Relaxed structures: WMo3Te8

The amount of Sb in WMo3Te8 was varied, by putting it in place of one Te atom (site 2 of 4) in cells of 36 and 12 atoms. In each cell the atoms and the lattice relaxed.

Sb substituting for Te (site 2 of 4) in WMo3Te8 (P-6m2), 4.17% Sb, relaxed in rev-vdW-DF2 (VASP):
{"group": "P31m", "cell": {"a": 6.131, "c": 27.826}, "sites": [["Mo", "1a", 0, 0, 0.0013], ["Mo", "2b", "1/3", "2/3", 0.0014], ["Mo", "3c", 0, 0.3333, 0.7492], ["Mo", "3c", 0, 0.3353, 0.2527], ["Sb", "1a", 0, 0, 0.318], ["Te", "1a", 0, 0, 0.1884], ["Te", "1a", 0, 0, 0.6841], ["Te", "1a", 0, 0, 0.8145], ["Te", "2b", "1/3", "2/3", 0.187], ["Te", "2b", "1/3", "2/3", 0.3171], ["Te", "2b", "1/3", "2/3", 0.6841], ["Te", "2b", "1/3", "2/3", 0.8144], ["Te", "3c", 0, 0.3317, 0.4314], ["Te", "3c", 0, 0.3331, 0.0666], ["Te", "3c", 0, 0.3334, 0.9363], ["Te", "3c", 0, 0.3338, 0.5623], ["W", "1a", 0, 0, 0.4969], ["W", "2b", "1/3", "2/3", 0.4966]]}

Sb substituting for Te (site 2 of 4) in WMo3Te8 (P-6m2), 12.5% Sb, relaxed in rev-vdW-DF2 (VASP):
12
Lattice="1.7554 3.0405 0 -3.5109 0 0 0 0 28.0465" pbc="T T T"
Te 0 2.027 1.812
Te -1.755 1.014 5.215
Mo 0 2.027 7.04
Te -1.755 1.014 8.864
Te 0 2.027 12.27
W -1.755 1.014 14.105
Te 0 2.027 15.938
Sb -1.755 1.014 19.045
Mo 0 2.027 20.973
Te -1.755 1.014 22.797
Te 0 2.027 26.208
Mo -1.755 1.014 28.035
